Relaxed structures: Y3Ag2In

Films of Y3Ag2In with (110) faces were cut to different thicknesses. Each has the bulk's composition, and bare surfaces. The in-plane lattice was held at the bulk's, and all atoms relaxed.

Y3Ag2In (P4/mmm), relaxed in r2SCAN:
{"group": "P4/mmm", "cell": {"a": 3.658, "c": 11.116}, "sites": [["Ag", "2h", 0.5, 0.5, 0.1639], ["In", "1d", 0.5, 0.5, 0.5], ["Y", "1a", 0, 0, 0], ["Y", "2g", 0, 0, 0.3224]]}

Y3Ag2In (P4/mmm), relaxed in PBEsol:
{"group": "P4/mmm", "cell": {"a": 3.599, "c": 11.06}, "sites": [["Ag", "2h", 0.5, 0.5, 0.1634], ["In", "1d", 0.5, 0.5, 0.5], ["Y", "1a", 0, 0, 0], ["Y", "2g", 0, 0, 0.3226]]}

The (110) surface of Y3Ag2In (P4/mmm), 5.1 Å film, relaxed in r2SCAN:
12
Lattice="11.1155 0 0 0 5.1732 0 0 0 15.5399" pbc="T T F"
In 5.558 0 6.257
Y 3.764 2.587 6.414
Y 7.351 2.587 6.414
Y 0 2.587 6.538
Ag 1.92 0 6.812
Ag 9.195 0 6.812
Ag 1.92 2.587 8.728
Ag 9.195 2.587 8.728
Y 0 0 9.002
Y 3.764 0 9.126
Y 7.351 0 9.126
In 5.558 2.587 9.283

The (110) surface of Y3Ag2In (P4/mmm), 5.1 Å film, relaxed in PBEsol:
12
Lattice="11.0592 0 0 0 5.0898 0 0 0 15.5399" pbc="T T F"
Y 3.642 2.545 6.429
Y 7.417 2.545 6.429
In 5.53 0 6.479
Y 0 2.545 6.512
Ag 1.854 0 6.808
Ag 9.205 0 6.808
Ag 1.854 2.545 8.732
Ag 9.205 2.545 8.732
Y 0 0 9.028
Y 3.642 0 9.111
Y 7.417 0 9.111
In 5.53 2.545 9.061

The (110) surface of Y3Ag2In (P4/mmm), 7.6 Å film, relaxed in r2SCAN:
18
Lattice="11.1155 0 0 0 5.1732 0 0 0 18.0799" pbc="T T F"
In 5.558 0 6.368
Y 3.644 2.587 6.426
Y 7.472 2.587 6.426
Y 0 2.587 6.498
Ag 1.84 0 6.679
Ag 9.275 0 6.679
Y 0 0 9.04
Y 3.6 0 9.04
Y 7.516 0 9.04
Ag 1.811 2.587 9.04
In 5.558 2.587 9.04
Ag 9.305 2.587 9.04
Ag 1.84 0 11.401
Ag 9.275 0 11.401
Y 0 2.587 11.582
In 5.558 0 11.712
Y 3.644 2.587 11.654
Y 7.472 2.587 11.654

The (110) surface of Y3Ag2In (P4/mmm), 7.6 Å film, relaxed in PBEsol:
18
Lattice="11.0592 0 0 0 5.0898 0 0 0 18.0799" pbc="T T F"
In 5.53 0 6.43
Y 0 2.545 6.522
Y 3.611 2.545 6.475
Y 7.449 2.545 6.475
Ag 1.823 0 6.715
Ag 9.236 0 6.715
Y 0 0 9.04
Y 3.58 0 9.04
Y 7.48 0 9.04
Ag 1.785 2.545 9.04
In 5.53 2.545 9.04
Ag 9.274 2.545 9.04
Ag 1.823 0 11.365
Ag 9.236 0 11.365
In 5.53 0 11.65
Y 0 2.545 11.557
Y 3.611 2.545 11.605
Y 7.449 2.545 11.605

The (110) surface of Y3Ag2In (P4/mmm), 10.2 Å film, relaxed in r2SCAN:
24
Lattice="11.1155 0 0 0 5.1732 0 0 0 20.6198" pbc="T T F"
In 5.558 0 6.294
Y 3.658 2.587 6.411
Y 7.458 2.587 6.411
Y 0 2.587 6.475
Ag 1.812 0 6.679
Ag 9.304 0 6.679
Ag 1.862 2.587 8.904
Ag 9.253 2.587 8.904
Y 3.601 0 9.038
Y 7.515 0 9.038
In 5.558 2.587 9.011
Y 0 0 9.054
In 5.558 0 11.609
Y 0 2.587 11.566
Y 3.601 2.587 11.581
Y 7.515 2.587 11.581
Ag 1.862 0 11.716
Ag 9.253 0 11.716
Ag 1.812 2.587 13.941
Ag 9.304 2.587 13.941
Y 0 0 14.145
Y 3.658 0 14.209
Y 7.458 0 14.209
In 5.558 2.587 14.326

The (110) surface of Y3Ag2In (P4/mmm), 10.2 Å film, relaxed in PBEsol:
24
Lattice="11.0592 0 0 0 5.0898 0 0 0 20.6198" pbc="T T F"
In 5.53 0 6.408
Y 0 2.545 6.511
Y 3.618 2.545 6.462
Y 7.441 2.545 6.462
Ag 1.799 0 6.744
Ag 9.26 0 6.744
Ag 1.841 2.545 8.901
Ag 9.219 2.545 8.901
In 5.53 2.545 9.006
Y 0 0 9.077
Y 3.579 0 9.075
Y 7.481 0 9.075
Y 0 2.545 11.543
Y 3.579 2.545 11.545
Y 7.481 2.545 11.545
In 5.53 0 11.613
Ag 1.841 0 11.719
Ag 9.219 0 11.719
Ag 1.799 2.545 13.876
Ag 9.26 2.545 13.876
Y 0 0 14.109
Y 3.618 0 14.158
Y 7.441 0 14.158
In 5.53 2.545 14.212
